Computed properties of SrYAu2Zn2 (P-3m1)

The starting structure is a calculated one from the Alexandria database (agm004752804).

How was it computed?
The geometry is from r2SCAN (our DFT code, 500 eV cutoff) under symmetry constraints. Values from PBEsol (our DFT code) follow a separate relaxation.

Computing times, on virtual CPUs of a shared Intel Xeon server
Method | k-points | One run
r2SCAN (our DFT code) | 9×9×5 | 81 s on 1 CPU
PBEsol (our DFT code) | 9×9×5 | 52 s on 1 CPU
rSCAN (GPAW) | 9×9×5 | not given
HSE06 (our DFT code) | 7×7×4 | 1.7 min on 4 CPUs
One run is the wall time to compute the 6-atom cell from scratch, at fixed geometry with those k-points, plus any analysis of its bands, orbitals and charges, which differs between methods.

The plasma energy is the unscreened one, from the bands' slopes on the Fermi surface, which was sampled on a fine grid of its own, and not on the k-mesh. It is not the plasmon's energy, which is shifted by transitions between bands. Among metals that have been measured, Drude fits to optical data mostly come within 10% of such values for simple and noble metals. They are up to about 40% lower for transition metals and their compounds, and lower still for strongly correlated ones. The mean over directions is a root mean square, and can be far from the value in any one direction: here the values in the basal plane and along c differ by a factor of up to 2.0. Spin-orbit coupling can matter with Au: in tests on metals with 5d elements, it lowered the plasma energy by 5% typically and 17% at most. The resistivity is only the part that phonons cause in a perfect, ordered crystal, by the Boltzmann equation with harmonic phonons and no thermal expansion. In tests, half of 74 compounds measured 1.1 to 2 times r2SCAN's value, or 1.2 to 2.1 times PBEsol's, in part from their defects. A quarter measured more, carbides often several times as much, and a few about a third less than was computed. Spin-orbit coupling is left out, and can matter with Au: in tests with Ta, W, Re, Ir and Pt, leaving it out put the resistivity 4 to 36% low. The mean over directions is the inverse of the mean conductivity, and is near a polycrystal's value.

Where are the atoms?
{"space_group": "P-3m1 (No. 164)", "abc_angstrom": [4.539, 4.539, 7.701], "angles": [90, 90, 120], "sites": [["Zn", "2d", 0.6667, 0.3333, 0.2869], ["Sr", "1a", 0, 0, 0], ["Y", "1b", 0, 0, 0.5], ["Au", "2d", 0.3333, 0.6667, 0.2901]]}

What does the calculation predict?
Property | r2SCAN | PBEsol
Formation energy (eV/atom) | −0.688 | −0.625
Volume per atom (Å³) | 22.90 | 22.18
Resistivity from phonons at 300 K (mean over directions), in μΩ cm | 23.2 | 25.8
Drude plasma energy (mean over directions), in eV | 4.96 | 4.66

It has no band gap in r2SCAN. It has none in HSE06 either.

What is known of its stability?
At 0 K, r2SCAN finds no imaginary vibration in a supercell of 108 atoms.